Relaxed structures: Cs3ZnCl5

A uniaxial stress strained Cs3ZnCl5 along [100]. Positive strain is tensile. The atoms and the rest of the lattice relaxed, so that the only stress is the imposed one.

Cs3ZnCl5 (I4/mcm), relaxed in PBEsol (VASP):
{"group": "I4/mcm", "cell": {"a": 9.131, "c": 14.345}, "sites": [["Cl", "4c", 0, 0, 0], ["Cl", "16l", 0.1406, 0.3594, 0.3432], ["Cs", "4a", 0, 0, 0.25], ["Cs", "8h", 0.1635, 0.3365, 0], ["Zn", "4b", 0, 0.5, 0.25]]}

Cs3ZnCl5 (I4/mcm), +0.5% uniaxial strain along [100], relaxed in PBEsol (VASP):
{"group": "Ibam", "cell": {"a": 9.121, "b": 9.177, "c": 14.319}, "sites": [["Cl", "4c", 0, 0, 0], ["Cl", "16k", 0.1408, 0.36, 0.3433], ["Cs", "4a", 0, 0, 0.25], ["Cs", "8j", 0.1634, 0.3361, 0], ["Zn", "4b", 0, 0.5, 0.25]]}

Cs3ZnCl5 (I4/mcm), +1% uniaxial strain along [100], relaxed in PBEsol (VASP):
{"group": "Ibam", "cell": {"a": 9.11, "b": 9.222, "c": 14.294}, "sites": [["Cl", "4c", 0, 0, 0], ["Cl", "16k", 0.1411, 0.3606, 0.3434], ["Cs", "4a", 0, 0, 0.25], ["Cs", "8j", 0.1634, 0.3358, 0], ["Zn", "4b", 0, 0.5, 0.25]]}

Cs3ZnCl5 (I4/mcm), +1.5% uniaxial strain along [100], relaxed in PBEsol (VASP):
{"group": "Ibam", "cell": {"a": 9.1, "b": 9.268, "c": 14.268}, "sites": [["Cl", "4c", 0, 0, 0], ["Cl", "16k", 0.1413, 0.3612, 0.3434], ["Cs", "4a", 0, 0, 0.25], ["Cs", "8j", 0.1634, 0.3354, 0], ["Zn", "4b", 0, 0.5, 0.25]]}

Cs3ZnCl5 (I4/mcm), +1.5% uniaxial strain along [100], other dimensions held, relaxed in PBEsol (VASP):
{"group": "Ibam", "cell": {"a": 9.131, "b": 9.268, "c": 14.345}, "sites": [["Cl", "4c", 0, 0, 0], ["Cl", "16k", 0.1406, 0.3614, 0.3434], ["Cs", "4a", 0, 0, 0.25], ["Cs", "8j", 0.1639, 0.335, 0], ["Zn", "4b", 0, 0.5, 0.25]]}
